Relaxed structures: PbSrZr2O6

Hydrostatic pressure was applied to PbSrZr2O6. The atoms and the lattice relaxed at each pressure.

PbSrZr2O6 (P4/mmm), at 3 GPa, relaxed in PBE (Quantum ESPRESSO):
{"group": "P4/mmm", "cell": {"a": 4.152, "c": 8.309}, "sites": [["O", "1a", 0, 0, 0], ["O", "1b", 0, 0, 0.5], ["O", "4i", 0, 0.5, 0.2565], ["Pb", "1c", 0.5, 0.5, 0], ["Sr", "1d", 0.5, 0.5, 0.5], ["Zr", "2g", 0, 0, 0.2511]]}

PbSrZr2O6 (P4/mmm), at 6 GPa, relaxed in PBE (Quantum ESPRESSO):
{"group": "P4/mmm", "cell": {"a": 4.128, "c": 8.261}, "sites": [["O", "1a", 0, 0, 0], ["O", "1b", 0, 0, 0.5], ["O", "4i", 0, 0.5, 0.2567], ["Pb", "1c", 0.5, 0.5, 0], ["Sr", "1d", 0.5, 0.5, 0.5], ["Zr", "2g", 0, 0, 0.251]]}

PbSrZr2O6 (P4/mmm), at 9 GPa, relaxed in PBE (Quantum ESPRESSO):
{"group": "P4/mmm", "cell": {"a": 4.106, "c": 8.217}, "sites": [["O", "1a", 0, 0, 0], ["O", "1b", 0, 0, 0.5], ["O", "4i", 0, 0.5, 0.257], ["Pb", "1c", 0.5, 0.5, 0], ["Sr", "1d", 0.5, 0.5, 0.5], ["Zr", "2g", 0, 0, 0.251]]}

PbSrZr2O6 (P4/mmm), at 12 GPa, relaxed in PBE (Quantum ESPRESSO):
{"group": "P4/mmm", "cell": {"a": 4.085, "c": 8.176}, "sites": [["O", "1a", 0, 0, 0], ["O", "1b", 0, 0, 0.5], ["O", "4i", 0, 0.5, 0.2572], ["Pb", "1c", 0.5, 0.5, 0], ["Sr", "1d", 0.5, 0.5, 0.5], ["Zr", "2g", 0, 0, 0.251]]}
